Relaxed structures: PtCu

In PtCu, every Cu atom was replaced by Rh or Ag. Each began in the structure of PtCu, and the atoms and the lattice relaxed within its symmetry.

PtCu (R-3m), relaxed in revPBE (SIESTA):
{"group": "R-3m", "cell": {"a": 2.742, "c": 13.133}, "sites": [["Cu", "3a", 0, 0, 0], ["Pt", "3b", 0, 0, 0.5]]}

PtRh (R-3m), relaxed in r2SCAN (VASP):
{"group": "R-3m", "cell": {"a": 2.748, "c": 13.366}, "sites": [["Pt", "3b", 0, 0, 0.5], ["Rh", "3a", 0, 0, 0]]}

PtRh (R-3m), relaxed in revPBE (SIESTA):
{"group": "R-3m", "cell": {"a": 2.776, "c": 13.529}, "sites": [["Pt", "3b", 0, 0, 0.5], ["Rh", "3a", 0, 0, 0]]}

PtAg (R-3m), relaxed in revPBE (SIESTA):
{"group": "R-3m", "cell": {"a": 2.835, "c": 14.49}, "sites": [["Ag", "3a", 0, 0, 0], ["Pt", "3b", 0, 0, 0.5]]}

PtAg (R-3m), held on the lattice of PtCu, relaxed in r2SCAN (VASP):
{"group": "R-3m", "cell": {"a": 2.715, "c": 12.819}, "sites": [["Ag", "3a", 0, 0, 0], ["Pt", "3b", 0, 0, 0.5]]}

PtAg (R-3m), held on the lattice of PtCu, relaxed in revPBE (SIESTA):
{"group": "R-3m", "cell": {"a": 2.742, "c": 13.131}, "sites": [["Ag", "3a", 0, 0, 0], ["Pt", "3b", 0, 0, 0.5]]}
